Relaxed structures: MnBr2

The amount of Li in a sheet of MnBr2 was varied, by putting it in place of one Mn atom in cells of 36, 21 and 12 atoms. In each cell the atoms and the in-plane lattice relaxed.

Li substituting for Mn in a sheet of MnBr2, 8.33% Li, spin-polarized, relaxed in PBE:
36
Lattice="-11.0898 7.5202 0 -0.9677 -13.3642 0 0 0 16.1261" pbc="T T F"
Br -0.324 -4.475 6.536
Br -8.02 -3.887 6.536
Br -3.714 2.518 6.536
Br -0.801 -11.068 6.556
Br -2.498 -7.663 6.571
Br -6.355 -7.369 6.571
Br -4.172 -4.176 6.571
Br -2.072 -1.004 6.556
Br -5.863 -0.688 6.571
Br -9.722 -0.423 6.571
Br -7.563 2.787 6.571
Br -9.185 6.228 6.556
Mn -2.626 -9.942 8.063
Mn -0.484 -6.682 8.063
Mn -4.342 -6.403 8.063
Mn -8.265 -6.119 8.063
Mn -2.134 -3.147 8.063
Mn -6.029 -2.922 8.063
Mn -9.923 -2.697 8.063
Li 0 0 8.063
Mn -3.793 0.275 8.063
Mn -7.716 0.559 8.063
Mn -5.545 3.76 8.063
Mn -9.431 4.098 8.063
Br -0.644 -8.889 9.59
Br -4.495 -8.631 9.556
Br -2.336 -5.421 9.556
Br -6.195 -5.156 9.556
Br -9.986 -4.84 9.57
Br -0.166 -2.296 9.57
Br -4.038 -1.957 9.59
Br -7.885 -1.668 9.556
Br -1.905 1.292 9.57
Br -5.702 1.525 9.556
Br -9.56 1.819 9.556
Br -7.376 5.002 9.59

Li substituting for Mn in a sheet of MnBr2, 14.3% Li, spin-polarized, relaxed in PBE:
21
Lattice="-9.3684 4.0247 0 1.1987 -10.1256 0 0 0 16.1261" pbc="T T F"
Br -2.496 -7.625 6.543
Br -0.318 -4.45 6.543
Br -4.157 -4.152 6.543
Br -7.994 -3.812 6.559
Br -2.07 -0.993 6.559
Br -5.846 -0.692 6.624
Br -7.474 2.728 6.559
Mn -0.456 -6.702 8.048
Mn -4.378 -6.379 8.048
Mn -2.137 -3.145 8.048
Mn -6.032 -2.956 8.078
Li 0 0 8.063
Mn -3.792 0.278 8.078
Mn -7.714 0.601 8.078
Br -2.324 -5.409 9.502
Br -0.696 -8.829 9.567
Br -6.1 -5.108 9.567
Br -0.175 -2.289 9.567
Br -4.013 -1.949 9.583
Br -7.851 -1.651 9.583
Br -5.674 1.524 9.583

Li substituting for Mn in a sheet of MnBr2, 25% Li, spin-polarized, relaxed in PBE:
12
Lattice="7.6444 -0.5536 0 -3.3428 6.897 0 0 0 16.1261" pbc="T T F"
Br 3.982 1.93 6.48
Br 0.165 2.279 6.609
Br 2.245 5.347 6.609
Br -1.451 5.614 6.609
Mn 3.822 -0.277 8.063
Li 0 0 8.063
Mn 2.151 3.172 8.063
Mn -1.671 3.449 8.063
Br 5.753 0.729 9.517
Br 2.057 0.997 9.517
Br 4.137 4.064 9.517
Br 0.32 4.413 9.647
